Relaxed structures: WCr3O12

Biaxial strain was applied to WCr3O12 in the (001) plane. Positive strain is tensile. Indices refer to the conventional cell of the ordered crystal (Pm). The atoms and the rest of the lattice relaxed, so that the only stress is the imposed one.

WCr3O12 (Pm), -1.5% biaxial strain in the (001) plane, relaxed in rVV10:
{"group": "Pm", "cell": {"a": 4.052, "b": 3.471, "c": 13.813, "beta": 90.15}, "sites": [["Cr", "1a", 0.8863, 0, 0.9017], ["Cr", "1b", 0.1085, 0.5, 0.0938], ["Cr", "1b", 0.4013, 0.5, 0.6124], ["O", "1a", 0.0242, 0, 0.4067], ["O", "1a", 0.4946, 0, 0.9117], ["O", "1a", 0.5113, 0, 0.5754], ["O", "1a", 0.5374, 0, 0.2697], ["O", "1a", 0.9592, 0, 0.7888], ["O", "1a", 0.9974, 0, 0.0577], ["O", "1b", 0.0093, 0.5, 0.5969], ["O", "1b", 0.0374, 0.5, 0.2062], ["O", "1b", 0.4579, 0.5, 0.7252], ["O", "1b", 0.492, 0.5, 0.4415], ["O", "1b", 0.5001, 0.5, 0.0829], ["O", "1b", 0.9974, 0.5, 0.9364], ["W", "1a", 0.5857, 0, 0.3931]]}

WCr3O12 (Pm), +1.5% biaxial strain in the (001) plane, relaxed in rVV10:
{"group": "Pm", "cell": {"a": 4.176, "b": 3.577, "c": 13.151, "beta": 90.33}, "sites": [["Cr", "1a", 0.8775, 0, 0.9044], ["Cr", "1b", 0.1192, 0.5, 0.0917], ["Cr", "1b", 0.3888, 0.5, 0.608], ["O", "1a", 0.0144, 0, 0.0564], ["O", "1a", 0.0219, 0, 0.4088], ["O", "1a", 0.4938, 0, 0.572], ["O", "1a", 0.4979, 0, 0.9099], ["O", "1a", 0.5361, 0, 0.268], ["O", "1a", 0.9655, 0, 0.787], ["O", "1b", 0.0086, 0.5, 0.5966], ["O", "1b", 0.0341, 0.5, 0.2088], ["O", "1b", 0.4619, 0.5, 0.7257], ["O", "1b", 0.4985, 0.5, 0.085], ["O", "1b", 0.5017, 0.5, 0.4418], ["O", "1b", 0.9813, 0.5, 0.9385], ["W", "1a", 0.599, 0, 0.3973]]}

WCr3O12 (Pm), +3% biaxial strain in the (001) plane, relaxed in rVV10:
{"group": "Pm", "cell": {"a": 4.238, "b": 3.629, "c": 12.895, "beta": 90.38}, "sites": [["Cr", "1a", 0.8753, 0, 0.9053], ["Cr", "1b", 0.1223, 0.5, 0.0911], ["Cr", "1b", 0.3837, 0.5, 0.6064], ["O", "1a", 0.0197, 0, 0.4089], ["O", "1a", 0.022, 0, 0.056], ["O", "1a", 0.4849, 0, 0.5709], ["O", "1a", 0.5014, 0, 0.9089], ["O", "1a", 0.5339, 0, 0.2672], ["O", "1a", 0.9693, 0, 0.7862], ["O", "1b", 0.0091, 0.5, 0.5972], ["O", "1b", 0.0313, 0.5, 0.2099], ["O", "1b", 0.4645, 0.5, 0.7258], ["O", "1b", 0.4958, 0.5, 0.0862], ["O", "1b", 0.5083, 0.5, 0.4421], ["O", "1b", 0.9745, 0.5, 0.9391], ["W", "1a", 0.6041, 0, 0.3988]]}

WCr3O12 (Pm), +3% biaxial strain in the (001) plane, other dimensions held, relaxed in rVV10:
{"group": "Pm", "cell": {"a": 4.237, "b": 3.629, "c": 13.448, "beta": 90.26}, "sites": [["Cr", "1a", 0.879, 0, 0.9086], ["Cr", "1b", 0.1214, 0.5, 0.0885], ["Cr", "1b", 0.3849, 0.5, 0.603], ["O", "1a", 0.0155, 0, 0.411], ["O", "1a", 0.0222, 0, 0.0542], ["O", "1a", 0.485, 0, 0.5683], ["O", "1a", 0.505, 0, 0.9117], ["O", "1a", 0.5313, 0, 0.2751], ["O", "1a", 0.9743, 0, 0.7944], ["O", "1b", 0.0101, 0.5, 0.5945], ["O", "1b", 0.0283, 0.5, 0.2023], ["O", "1b", 0.4659, 0.5, 0.7176], ["O", "1b", 0.4952, 0.5, 0.0844], ["O", "1b", 0.505, 0.5, 0.4434], ["O", "1b", 0.9773, 0.5, 0.9417], ["W", "1a", 0.5996, 0, 0.4013]]}
